Crystal record: Ta2Re2W3 (Cm)

This crystal was built from Ta2W5 (C2/m; itself made from W by substitution) by replacing 40% of the W by Re in an ordered pattern.

Method
We optimised the atoms and lattice with plane-wave r2SCAN in our DFT code, keeping the symmetry. We then ran the hybrid HISS+SOC (our DFT code) on the result. For comparison we relaxed it with the hybrid HSE06 (our DFT code) and PBEsol (our DFT code).

Computing times, on virtual CPUs of a shared AMD EPYC server
Method | k-points | One run
r2SCAN (our DFT code) | 9×9×7 | 2.5 min on 1 CPU
r2SCAN (VASP) | 9×9×7 | not given
PBEsol (our DFT code) | 9×9×7 | 85 s on 1 CPU
r2SCAN+SOC (our DFT code) | 9×9×7 | 2.9 min on 2 CPUs
HISS+SOC (our DFT code) | 7×7×6 | 6.8 min on 16 CPUs
HSE06 (our DFT code) | 7×7×6 | 1.7 min on 4 CPUs
One run is the wall time to compute the 7-atom cell from scratch, at fixed geometry with those k-points, plus any analysis of its bands, orbitals and charges, which differs between methods.

HSE06 tends to make a metal's bands too wide and its moments too large, so a GGA is often nearer to measurement. HISS+SOC tends to make a metal's bands too wide and its moments too large, so a GGA is often nearer to measurement. HISS is a doubly range-separated hybrid on PBE, with exact exchange only at middle range. The density of states is a broadened average over interpolated bands, and can be 20% or more from the value at the Fermi level itself.

Properties
Property | Method and value
Formation energy (eV/atom) | r2SCAN gives −0.153, HSE06 gives −0.189, PBEsol gives −0.115
Volume per atom (Å³) | r2SCAN gives 16.07, HSE06 gives 15.98, PBEsol gives 15.84
Density of states within 0.4 eV of E_F (states/eV per atom) | r2SCAN gives 0.47, HSE06 gives 0.36, PBEsol gives 0.52, HISS+SOC gives 0.29

It has no band gap in r2SCAN, and the states at the Fermi level are mainly W d and Re d. It has none in HISS+SOC or HSE06 either.

Stability
At 0 K, the machine-learned potential PET-OMAD-S finds no imaginary vibration in a supercell of 56 atoms. Its r2SCAN energy of mixing from Ta2W5 and Ta2Re5 in the C2/m structure is −56 meV/atom.

Structure
The crystal is monoclinic, Cm (No. 8), with a = 9.559 Å, b = 4.481 Å, c = 5.280 Å, β = 95.8°. Its sites are Ta 2a (0.854, 0, 0.929), 2a (0.144, 0, 0.071); W 2a (0.286, 0, 0.637), 2a (0.431, 0, 0.217), 2a (0.000, 0, 0.500); Re 2a (0.570, 0, 0.784), 2a (0.715, 0, 0.361).